Relaxed structures: TaNO

Biaxial strain was applied to TaNO in the (001) plane. Positive strain is tensile. The atoms and the rest of the lattice relaxed, so that the only stress is the imposed one.

TaNO (P21/c), -1.5% biaxial strain in the (001) plane, relaxed in PBE (VASP):
{"group": "P2_1/c", "cell": {"a": 4.933, "b": 4.99, "c": 5.276, "beta": 98.99}, "sites": [["N", "4e", 0.4399, 0.7434, 0.9791], ["O", "4e", 0.0622, 0.1765, 0.8492], ["Ta", "4e", 0.2944, 0.0448, 0.2162]]}

TaNO (P21/c), -3% biaxial strain in the (001) plane, relaxed in PBE (VASP):
{"group": "P2_1/c", "cell": {"a": 4.858, "b": 4.914, "c": 5.333, "beta": 98.27}, "sites": [["N", "4e", 0.436, 0.7425, 0.9788], ["O", "4e", 0.0626, 0.1778, 0.8508], ["Ta", "4e", 0.2952, 0.0438, 0.216]]}

TaNO (P21/c), -4.5% biaxial strain in the (001) plane, relaxed in PBE (VASP):
{"group": "P2_1/c", "cell": {"a": 4.783, "b": 4.838, "c": 5.398, "beta": 97.54}, "sites": [["N", "4e", 0.4319, 0.7412, 0.9784], ["O", "4e", 0.0637, 0.1783, 0.8521], ["Ta", "4e", 0.2961, 0.0425, 0.2154]]}

TaNO (P21/c), -4.5% biaxial strain in the (001) plane, other dimensions held, relaxed in PBE (VASP):
{"group": "P2_1/c", "cell": {"a": 4.783, "b": 4.838, "c": 5.22, "beta": 99.27}, "sites": [["N", "4e", 0.4293, 0.7424, 0.9819], ["O", "4e", 0.0633, 0.1747, 0.8482], ["Ta", "4e", 0.297, 0.0467, 0.2145]]}
